Relaxed structures: Li2HfN2

In Li2HfN2, every Hf atom was replaced by Ti or Sn. Each began in the structure of Li2HfN2, and the atoms and the lattice relaxed within its symmetry.

Li2HfN2 (P-3m1), relaxed in vdW-DF2 (VASP):
{"group": "P-3m1", "cell": {"a": 3.302, "c": 5.493}, "sites": [["Hf", "1a", 0, 0, 0], ["Li", "2d", "1/3", "2/3", 0.3838], ["N", "2d", "1/3", "2/3", 0.7768]]}

Li2HfN2 (P-3m1), relaxed in LDA (GPAW):
{"group": "P-3m1", "cell": {"a": 3.207, "c": 5.372}, "sites": [["Hf", "1a", 0, 0, 0], ["Li", "2d", "1/3", "2/3", 0.383], ["N", "2d", "1/3", "2/3", 0.779]]}

Li2TiN2 (P-3m1), relaxed in vdW-DF2 (VASP):
{"group": "P-3m1", "cell": {"a": 3.124, "c": 5.448}, "sites": [["Li", "2d", "1/3", "2/3", 0.3695], ["N", "2d", "1/3", "2/3", 0.7856], ["Ti", "1a", 0, 0, 0]]}

Li2TiN2 (P-3m1), relaxed in LDA (GPAW):
{"group": "P-3m1", "cell": {"a": 3.032, "c": 5.327}, "sites": [["Li", "2d", "1/3", "2/3", 0.3706], ["N", "2d", "1/3", "2/3", 0.789], ["Ti", "1a", 0, 0, 0]]}

Li2SnN2 (P-3m1), relaxed in vdW-DF2 (VASP):
{"group": "P-3m1", "cell": {"a": 3.365, "c": 5.526}, "sites": [["Li", "2d", "1/3", "2/3", 0.3806], ["N", "2d", "1/3", "2/3", 0.768], ["Sn", "1a", 0, 0, 0]]}

Li2SnN2 (P-3m1), relaxed in LDA (GPAW):
{"group": "P-3m1", "cell": {"a": 3.228, "c": 5.391}, "sites": [["Li", "2d", "1/3", "2/3", 0.3801], ["N", "2d", "1/3", "2/3", 0.7749], ["Sn", "1a", 0, 0, 0]]}

Li2TiN2 (P-3m1), held on the lattice of Li2HfN2, relaxed in vdW-DF2 (VASP):
{"group": "P-3m1", "cell": {"a": 3.302, "c": 5.491}, "sites": [["Li", "2d", "1/3", "2/3", 0.3639], ["N", "2d", "1/3", "2/3", 0.7911], ["Ti", "1a", 0, 0, 0]]}

Li2TiN2 (P-3m1), held on the lattice of Li2HfN2, relaxed in LDA (GPAW):
{"group": "P-3m1", "cell": {"a": 3.207, "c": 5.373}, "sites": [["Li", "2d", "1/3", "2/3", 0.3633], ["N", "2d", "1/3", "2/3", 0.796], ["Ti", "1a", 0, 0, 0]]}
